Relaxed structures: VO2

In VO2, a fraction x of the V atoms was replaced by W. Every composition used one cell of 12 atoms with 4 of these sites, and the atoms and the lattice relaxed.

V3WO8 (Immm), spin-polarized, relaxed in PBEsol (VASP):
{"group": "Immm", "cell": {"a": 5.722, "b": 6.471, "c": 6.574}, "sites": [["O", "4g", 0, 0.301, 0], ["O", "4h", 0, 0.2054, 0.5], ["O", "8m", 0.2462, 0, 0.2036], ["V", "2b", 0, 0.5, 0.5], ["V", "4f", 0.2378, 0, 0.5], ["W", "2a", 0, 0, 0]]}

VW3O8 (Immm), spin-polarized, relaxed in PBEsol (VASP):
{"group": "Immm", "cell": {"a": 5.499, "b": 6.842, "c": 6.856}, "sites": [["O", "4i", 0, 0, 0.2082], ["O", "4j", 0, 0.5, 0.2744], ["O", "8n", 0.245, 0.2122, 0.5], ["V", "2d", 0, 0.5, 0], ["W", "2c", 0, 0, 0.5], ["W", "4e", 0.2278, 0.5, 0.5]]}
